Relaxed structures: Zr3Ge3N8

In Zr3Ge3N8, one Zr atom in 6 was replaced by Sc, Sb or Hf. All runs used one cell of 28 atoms, in which the atoms and the lattice relaxed.

Sc substituting for Zr in Zr3Ge3N8 (R3), 1 in 6, spin-polarized, relaxed in PBEsol (VASP):
28
Lattice="-4.6422 -2.5936 4.4903 0.0791 -5.5961 -4.6553 4.7653 -2.756 4.5209" pbc="T T T"
N -2.195 -6.513 -2.056
N 0.286 -2.877 -2.027
N 0.247 -5.528 -1.222
Ge -2.827 -7.739 -0.846
Ge 3.441 -7.019 -0.831
N 0.452 -8.321 0.157
N -2.531 -4.635 0.213
N -2.164 -7.664 0.91
N 2.889 -6.529 0.893
N -0.575 -2.513 0.909
Ge -0.384 -7.277 1.411
Ge 1.838 -5.026 1.454
Ge -1.303 -4.151 1.464
N 0.033 -5.475 1.753
N 2.133 -1.911 2.543
Sc -2.91 -6.883 2.831
Zr 3.293 -7.31 2.89
Zr -0.007 -1.839 2.895
N -0.415 -8.023 3.109
N 2.479 -4.778 3.217
N -1.844 -3.624 3.188
Ge 4.293 -4.538 3.72
N -2.176 -6.37 4.776
Zr 0.157 -7.337 5.081
Zr -1.471 -4.448 5.148
Zr 1.765 -4.186 5.192
N 0.276 -5.389 5.631
N 0.052 -5.337 8.582

Sb substituting for Zr in Zr3Ge3N8 (R3), 1 in 6, spin-polarized, relaxed in PBEsol (VASP):
28
Lattice="-4.61 -2.5507 4.4354 0.1179 -5.6221 -4.6249 4.869 -2.8367 4.5319" pbc="T T T"
N -2.143 -6.529 -2.099
N 0.248 -2.873 -2.036
N 0.321 -5.501 -1.28
Ge -2.754 -7.765 -0.896
Ge 3.563 -7.105 -0.799
Ge -0.474 -1.794 -0.75
N 0.479 -8.357 0.167
N -2.493 -4.699 0.245
N -2.055 -7.698 0.871
N 2.972 -6.609 0.912
N -0.467 -2.576 0.924
Ge -0.295 -7.272 1.423
Ge 1.948 -5.099 1.498
Ge -1.259 -4.185 1.483
N 0.129 -5.483 1.74
N 2.199 -2.031 2.615
Sb -2.836 -6.732 2.787
Zr 3.374 -7.408 2.905
Zr 0.135 -1.847 2.855
N -0.185 -8.101 3.079
N -1.842 -3.664 3.199
N 2.615 -5.001 3.254
N -2.101 -6.365 4.74
Zr 0.323 -7.332 5.003
Zr 1.83 -4.121 5.121
Zr -1.389 -4.393 5.198
N 0.388 -5.38 5.564
N 0.176 -5.377 8.539

Hf substituting for Zr in Zr3Ge3N8 (R3), 1 in 6, relaxed in PBEsol (VASP):
28
Lattice="-4.7026 -2.7231 4.5536 -0.0037 -5.4248 -4.5445 4.7002 -2.7175 4.5545" pbc="T T T"
N 0.005 -5.423 -0.958
Ge -2.948 -7.59 -0.731
Ge 3.338 -6.897 -0.741
Ge -0.393 -1.805 -0.746
N -2.217 -7.414 0.983
N 2.82 -6.345 0.968
N -0.623 -2.533 0.962
Ge -0.411 -7.234 1.54
Ge 1.757 -4.878 1.529
Ge -1.362 -4.185 1.534
N -0.003 -5.432 1.907
N 2.297 -9.081 2.573
N -4.291 -5.615 2.565
N 2.007 -1.606 2.558
Hf -3.024 -7.229 2.99
Zr 3.062 -7.15 2.986
Zr -0.043 -1.919 2.982
N -0.643 -7.958 3.247
N 2.508 -4.706 3.235
N -1.882 -3.627 3.241
N 2 -7.033 4.84
N -2.405 -6.377 4.827
N 0.382 -2.897 4.836
Zr -0.048 -7.356 5.269
Zr 1.681 -4.52 5.262
Zr -1.642 -4.444 5.259
N -0.005 -5.438 5.886
N -0.002 -5.442 8.741
